Cubic MnPtP from first principles

This crystal was derived from MnPtSb (F-43m) by replacing Sb by P.

Method
PBEsol: plane-wave DFT (VASP), gave the structure
PET-OMat-S: machine-learned potential, relaxed for itself
r2SCAN: meta-GGA DFT (VASP), relaxed for itself

Computing times, on virtual CPUs of a shared server
Method | k-points | One run
PBEsol (VASP) | 10×10×10 | 40 s on 1 CPU
r2SCAN (VASP) | 10×10×10 | 1.9 min on 1 CPU
PET-OMat-S | n/a | under 1 s on 1 CPU
One run is the wall time to compute the 3-atom cell from scratch, at fixed geometry with those k-points, plus any analysis of its bands, orbitals and charges, which differs between methods.

The density of states is a broadened average over interpolated bands, and can be 20% or more from the value at the Fermi level itself. The formation energy's elemental references include antiferromagnetic fcc Mn and orthorhombic P. The Fermi velocity is from interpolated bands, which at times puts it 10 to 20% too low. Bulk MnPtP was computed with parallel spins. At its relaxed geometry under PBEsol, the lower of two antiparallel starts ends about 145 meV per magnetic atom higher, and no other order was tried.

Structure
The crystal is cubic (F-43m). Its primitive cell in extended XYZ format, in Å:
3
Lattice="0 2.8889 2.8889 2.8889 0 2.8889 2.8889 2.8889 0" pbc="T T T"
Mn 2.889 2.889 2.889
P 0 0 0
Pt 1.444 1.444 1.444

Properties
Property | Method and value
Formation energy (eV/atom) | PBEsol gives −0.221, PET-OMat-S gives −0.281
Spin moment per atom (μB) | PBEsol gives 1.33, r2SCAN gives 1.35
Volume per atom (Å³) | PBEsol gives 16.07, PET-OMat-S gives 16.72, r2SCAN gives 16.61
Bulk modulus (GPa) | PBEsol gives 154, PET-OMat-S gives 122
Density of states at E_F (states/eV per atom) | PBEsol gives 0.33, r2SCAN gives 0.35
Shear modulus (GPa) | PBEsol gives 6, PET-OMat-S gives 20
Highest phonon at Γ (cm⁻¹) | PBEsol gives 229, PET-OMat-S gives 213, r2SCAN gives 223
Mean Fermi velocity (10⁵ m/s) | PBEsol gives 5.3, r2SCAN gives 5.8

It has no band gap in PBEsol, and the states at the Fermi level are mainly Pt d and Mn d.

Stability
At 0 K, PBEsol finds no imaginary vibration at the zone centre.